Relaxed structures: In3GaSb4

The amount of S in In3GaSb4 was varied, by putting it in place of one Sb atom (site 2 of 4) in cells of 32, 16 and 8 atoms. In each cell the atoms and the lattice relaxed.

In3GaSb4 (Cm), relaxed in LDA (GPAW):
{"group": "Cm", "cell": {"a": 14.847, "b": 4.488, "c": 7.741, "beta": 100.14}, "sites": [["Ga", "2a", 0.2505, 0, 0.7505], ["In", "2a", 0.0013, 0.5, 0.505], ["In", "2a", 0.2503, 0.5, 0.2497], ["In", "2a", 0.4977, 0.5, 0.9946], ["Sb", "2a", 0.0603, 0.5, 0.1865], ["Sb", "2a", 0.0712, 0, 0.6903], ["Sb", "2a", 0.3074, 0.5, 0.9233], ["Sb", "2a", 0.3113, 0, 0.4501]]}

In3GaSb4 (Cm), relaxed in LAK (VASP):
{"group": "Cm", "cell": {"a": 15.459, "b": 4.668, "c": 8.075, "beta": 100.02}, "sites": [["Ga", "2a", 0.2493, 0.5, 0.2522], ["In", "2a", 0.002, 0, 0.0034], ["In", "2a", 0.2503, 0, 0.7517], ["In", "2a", 0.4986, 0, 0.4931], ["Sb", "2a", 0.1888, 0.5, 0.5515], ["Sb", "2a", 0.1925, 0, 0.0783], ["Sb", "2a", 0.4285, 0.5, 0.308], ["Sb", "2a", 0.44, 0, 0.8119]]}

In3GaSb4 (Cm), relaxed in r2SCAN (GPAW):
{"group": "Cm", "cell": {"a": 15.074, "b": 4.559, "c": 7.873, "beta": 100.09}, "sites": [["Ga", "2a", 0.2504, 0, 0.7501], ["In", "2a", 0.0016, 0.5, 0.5052], ["In", "2a", 0.2501, 0.5, 0.2499], ["In", "2a", 0.4978, 0.5, 0.9945], ["Sb", "2a", 0.0601, 0.5, 0.1864], ["Sb", "2a", 0.0715, 0, 0.6904], ["Sb", "2a", 0.3072, 0.5, 0.9229], ["Sb", "2a", 0.3113, 0, 0.4507]]}

In3GaSb4 (Cm), relaxed in optB88-vdW (SIESTA):
{"group": "Cm", "cell": {"a": 15.345, "b": 4.636, "c": 8.008, "beta": 100.11}, "sites": [["Ga", "2a", 0.2504, 0, 0.7504], ["In", "2a", 0.0013, 0.5, 0.5049], ["In", "2a", 0.2502, 0.5, 0.2496], ["In", "2a", 0.4979, 0.5, 0.9948], ["Sb", "2a", 0.0603, 0.5, 0.1867], ["Sb", "2a", 0.071, 0, 0.6903], ["Sb", "2a", 0.3076, 0.5, 0.9234], ["Sb", "2a", 0.3112, 0, 0.45]]}

S substituting for Sb (site 2 of 4) in In3GaSb4 (Cm), 6.25% S, relaxed in PBE (VASP):
32
Lattice="6.2176 -2.273 7.8542 7.6214 6.9271 0.0168 -8.9995 2.3168 7.8767" pbc="T T T"
Sb 0.683 2.275 1.531
In 3.515 2.346 1.974
Sb 4.151 4.651 3.579
In 6.994 4.724 4.049
In -0.645 2.243 4.056
S 0.13 0.016 5.435
Sb 7.735 2.339 5.456
Sb 0.135 4.614 5.463
Ga 2.638 0.019 5.879
Ga -4.835 2.33 5.916
Ga 2.789 4.632 5.916
Sb 3.431 6.941 7.235
Sb 3.325 2.305 7.257
Sb -4.195 4.625 7.278
Sb 10.952 4.647 7.253
In -1.36 0.03 7.73
In 6.162 -2.231 7.78
In 6.144 2.276 7.835
In -1.396 4.671 7.882
Sb -0.706 2.311 9.317
Sb 6.881 4.627 9.272
Sb -0.707 7.009 9.376
In 9.68 4.642 9.835
In 2.124 6.959 9.819
In 2.108 2.326 9.873
Sb 2.735 -0.013 11.427
Sb -4.953 2.331 11.41
Sb 2.719 4.653 11.412
In -2.107 2.355 11.822
In 5.551 4.658 11.804
Sb -1.273 0.041 13.278
Ga 1.398 4.647 13.783

S substituting for Sb (site 2 of 4) in In3GaSb4 (Cm), 6.25% S, relaxed in optB88-vdW (SIESTA):
32
Lattice="6.2268 -2.2755 7.8732 7.6353 6.9434 0.0171 -9.0186 2.3254 7.9021" pbc="T T T"
Sb 0.688 2.278 1.537
In 3.526 2.356 1.975
Sb 4.156 4.664 3.585
In -0.652 2.256 4.064
In 7.003 4.731 4.058
S 0.122 0.017 5.449
Sb 7.744 2.342 5.47
Sb 0.129 4.63 5.477
Ga 2.651 0.02 5.899
Ga -4.847 2.339 5.936
Ga 2.792 4.645 5.933
Sb 3.328 2.314 7.28
Sb -4.199 4.635 7.303
Sb 10.973 4.659 7.277
Sb 3.436 6.959 7.258
In 6.174 -2.233 7.799
In -1.365 0.034 7.757
In 6.151 2.279 7.856
In -1.395 4.685 7.908
Sb -0.706 2.319 9.348
Sb 6.888 4.637 9.297
Sb -0.71 7.029 9.405
In 2.129 6.979 9.844
In 2.114 2.339 9.902
In 9.692 4.659 9.861
Sb -4.969 2.341 11.438
Sb 2.718 4.671 11.445
Sb 2.733 -0.008 11.455
In 5.555 4.676 11.834
In -2.119 2.366 11.854
Sb -1.283 0.047 13.312
Ga 1.397 4.662 13.828

S substituting for Sb (site 2 of 4) in In3GaSb4 (Cm), 12.5% S, relaxed in PBE (VASP):
16
Lattice="7.5727 -2.3097 -0.0109 -1.3977 4.596 7.8594 -1.3856 -4.6027 7.8654" pbc="T T T"
In 3.459 -2.3 1.951
Sb 4.051 -0.03 3.563
In -0.634 -2.233 4.017
In -0.665 2.229 4.005
S 0.119 0.003 5.431
Ga 2.775 -4.612 5.915
Ga 2.594 -0.007 5.869
Sb 3.344 -2.293 7.215
Sb 3.306 2.274 7.228
In 6.188 -2.313 7.741
Sb -0.697 -2.324 9.322
Sb -0.736 2.306 9.319
In 2.147 -2.307 9.841
Sb 2.711 0.026 11.421
Sb -1.262 -0.011 13.299
In 4.735 -2.329 15.651

S substituting for Sb (site 2 of 4) in In3GaSb4 (Cm), 12.5% S, relaxed in optB88-vdW (SIESTA):
16
Lattice="7.5908 -2.3165 -0.0122 -1.4025 4.609 7.8876 -1.3899 -4.6154 7.8936" pbc="T T T"
In 3.466 -2.305 1.952
Sb 4.054 -0.029 3.57
In -0.641 -2.237 4.03
In -0.675 2.234 4.013
S 0.113 0.005 5.451
Ga 2.774 -4.628 5.937
Ga 2.611 -0.006 5.896
Sb 3.352 -2.302 7.243
Sb 3.321 2.281 7.258
In 6.202 -2.325 7.769
Sb -0.694 -2.333 9.358
Sb -0.742 2.309 9.353
In 2.16 -2.307 9.877
Sb 2.71 0.032 11.462
Sb -1.275 -0.012 13.341
In 4.753 -2.337 15.707

S substituting for Sb (site 2 of 4) in In3GaSb4 (Cm), 25% S, relaxed in PBE (VASP):
8
Lattice="0 4.6781 0 -1.3868 0 7.719 7.4027 2.339 -0.0378" pbc="T T T"
Sb 0.634 2.339 1.406
In 3.448 2.339 1.919
Sb 3.984 4.678 3.482
In -0.554 2.339 4.086
S 0.103 4.678 5.334
Ga 2.513 4.678 5.746
Sb 3.18 2.339 7.005
In 6.014 2.339 7.555

S substituting for Sb (site 2 of 4) in In3GaSb4 (Cm), 25% S, relaxed in LDA (GPAW):
8
Lattice="0 4.61 0 -1.3884 0 7.3615 7.1115 2.305 -0.0898" pbc="T T T"
Sb 0.594 2.305 1.336
In 3.328 2.305 1.813
Sb 3.826 4.61 3.279
In -0.529 2.305 3.938
S 0.015 4.61 5.055
Ga 2.377 4.61 5.464
Sb 2.976 2.305 6.609
In 5.708 2.305 7.158

S substituting for Sb (site 2 of 4) in In3GaSb4 (Cm), 25% S, relaxed in r2SCAN (GPAW):
8
Lattice="0 4.6383 0 -1.3857 0 7.5697 7.2646 2.3191 -0.0608" pbc="T T T"
Sb 0.599 2.319 1.379
In 3.374 2.319 1.87
Sb 3.915 4.638 3.392
In -0.532 2.319 4.036
S 0.075 4.638 5.223
Ga 2.466 4.638 5.617
Sb 3.08 2.319 6.841
In 5.867 2.319 7.386

S substituting for Sb (site 2 of 4) in In3GaSb4 (Cm), 25% S, relaxed in optB88-vdW (SIESTA):
8
Lattice="0 4.6996 0 -1.3976 0 7.7544 7.4222 2.3498 -0.0448" pbc="T T T"
Sb 0.633 2.35 1.417
In 3.457 2.35 1.92
Sb 3.987 4.7 3.484
In -0.565 2.35 4.102
S 0.091 4.7 5.358
Ga 2.528 4.7 5.769
Sb 3.184 2.35 7.035
In 6.025 2.35 7.593
